Computed properties of NaLiBi2O6 (R32)

NaLiBi2O6 was derived from KLiNb2O6 (R32; itself made from LiNbO3 by substitution) by replacing Nb by Bi, then replacing K by Na.

PBEsol: plane-wave DFT (VASP), gave the structure
G0W0@PBE: many-body GW (VASP), at the PBEsol geometry
SevenNet-0+D3(BJ): machine-learned potential, relaxed for itself
revTPSS: meta-GGA DFT (VASP), at the PBEsol geometry

Computing times, on virtual CPUs of a shared server
Method | k-points | One run
PBEsol (VASP) | 5×5×5 | not given
revTPSS (VASP) | 5×5×5 | not given
HSE06@PBE (GPAW) | 3×3×3 | 2.7 min on 2 CPUs
G0W0@PBE (VASP) | 2×2×2 | not given
SevenNet-0+D3(BJ) | n/a | under 1 s on 1 CPU
One run is the wall time to compute the 10-atom cell from scratch, at fixed geometry with those k-points, plus any analysis of its bands, orbitals and charges, which differs between methods.

A machine-learned potential finds that this structure, once disturbed, distorts and gains at least 22 meV per atom. The G0W0@PBE gap is rough, as its k-mesh is coarse. Spin-orbit coupling is left out of the properties listed below, though the crystal holds Bi.

{"space_group": "R32 (No. 155, hexagonal axes)", "abc_angstrom": [5.601, 5.601, 14.086], "angles": [90, 90, 120], "sites": [["Li", "3a", 0, 0, 0], ["O", "9e", 0, 0.3904, 0.5], ["O", "9d", 0, 0.6358, 0], ["Na", "3b", 0, 0, 0.5], ["Bi", "6c", 0, 0, 0.2509]]}

Na has 3 O at 2.19 Å; Li has 3 O at 2.04 Å; Bi has 6 O at 2.10 to 2.13 Å.

At 0 K, SevenNet-0+D3(BJ) finds it unstable against strain.

Property | Method and value
Band gap (eV) | PBEsol gives 0.55, G0W0@PBE gives 1.20, revTPSS gives 0.64
Formation energy (eV/atom) | PBEsol gives −1.210, SevenNet-0+D3(BJ) gives −1.241
Volume per atom (Å³) | PBEsol gives 12.76, SevenNet-0+D3(BJ) gives 12.98
Harmonic-mean electron mass (m_e) | PBEsol gives 0.566

In PBEsol the valence edge is mainly O p; the conduction edge is mainly O p.